Relaxed structures: ZrMnIrGe

In ZrMnIrGe, a fraction x of the Ge atoms was replaced by Si. Every composition used one cell of 12 atoms with 3 of these sites, and the atoms and the lattice relaxed.

ZrMnIrGe (F-43m), relaxed in HSE06:
{"group": "F-43m", "cell": {"a": 6.186}, "sites": [["Ge", "4c", 0.25, 0.25, 0.25], ["Ir", "4a", 0, 0, 0], ["Mn", "4b", 0, 0, 0.5], ["Zr", "4d", 0.25, 0.25, 0.75]]}

Zr3Mn3Ir3SiGe2 (Imm2), relaxed in PBEsol:
{"group": "Imm2", "cell": {"a": 4.335, "b": 13.001, "c": 6.134}, "sites": [["Ge", "4d", 0, 0.3343, 0.4999], ["Ir", "2b", 0, 0.5, 0.2419], ["Ir", "4d", 0, 0.1637, 0.2542], ["Mn", "2b", 0, 0.5, 0.7551], ["Mn", "4d", 0, 0.1646, 0.7473], ["Si", "2a", 0, 0, 0.5003], ["Zr", "2a", 0, 0, 0.9982], ["Zr", "4d", 0, 0.3319, 0.0009]]}

Zr3Mn3Ir3SiGe2 (Imm2), relaxed in r2SCAN:
{"group": "Imm2", "cell": {"a": 4.361, "b": 13.081, "c": 6.171}, "sites": [["Ge", "4d", 0, 0.1659, 0.5002], ["Ir", "2a", 0, 0, 0.7577], ["Ir", "4d", 0, 0.3362, 0.746], ["Mn", "2a", 0, 0, 0.2449], ["Mn", "4d", 0, 0.3355, 0.2527], ["Si", "2b", 0, 0.5, 0.4997], ["Zr", "2b", 0, 0.5, 0.0014], ["Zr", "4d", 0, 0.1678, 0.9994]]}

Zr3Mn3Ir3Si2Ge (Imm2), relaxed in PBEsol:
{"group": "Imm2", "cell": {"a": 4.318, "b": 12.951, "c": 6.11}, "sites": [["Ge", "2b", 0, 0.5, 0.5001], ["Ir", "2a", 0, 0, 0.7424], ["Ir", "4d", 0, 0.3306, 0.7537], ["Mn", "2a", 0, 0, 0.2549], ["Mn", "4d", 0, 0.3316, 0.2477], ["Si", "4d", 0, 0.1675, 0.4999], ["Zr", "2b", 0, 0.5, 0.9982], ["Zr", "4d", 0, 0.1653, 0.0009]]}

Zr3Mn3Ir3Si2Ge (Imm2), relaxed in r2SCAN:
{"group": "Imm2", "cell": {"a": 4.343, "b": 13.027, "c": 6.146}, "sites": [["Ge", "2b", 0, 0.5, 0.5002], ["Ir", "2a", 0, 0, 0.7426], ["Ir", "4d", 0, 0.3308, 0.7535], ["Mn", "2a", 0, 0, 0.2549], ["Mn", "4d", 0, 0.3315, 0.2477], ["Si", "4d", 0, 0.1674, 0.4999], ["Zr", "2b", 0, 0.5, 0.9986], ["Zr", "4d", 0, 0.1656, 0.0007]]}

ZrMnIrSi (F-43m), relaxed in HSE06:
{"group": "F-43m", "cell": {"a": 6.11}, "sites": [["Ir", "4d", 0.25, 0.25, 0.75], ["Mn", "4c", 0.25, 0.25, 0.25], ["Si", "4a", 0, 0, 0], ["Zr", "4b", 0, 0, 0.5]]}

ZrMnIrSi (F-43m), relaxed in PBEsol:
{"group": "F-43m", "cell": {"a": 6.083}, "sites": [["Ir", "4a", 0, 0, 0], ["Mn", "4b", 0, 0, 0.5], ["Si", "4c", 0.25, 0.25, 0.25], ["Zr", "4d", 0.25, 0.25, 0.75]]}

ZrMnIrSi (F-43m), relaxed in r2SCAN:
{"group": "F-43m", "cell": {"a": 6.118}, "sites": [["Ir", "4a", 0, 0, 0], ["Mn", "4b", 0, 0, 0.5], ["Si", "4c", 0.25, 0.25, 0.25], ["Zr", "4d", 0.25, 0.25, 0.75]]}
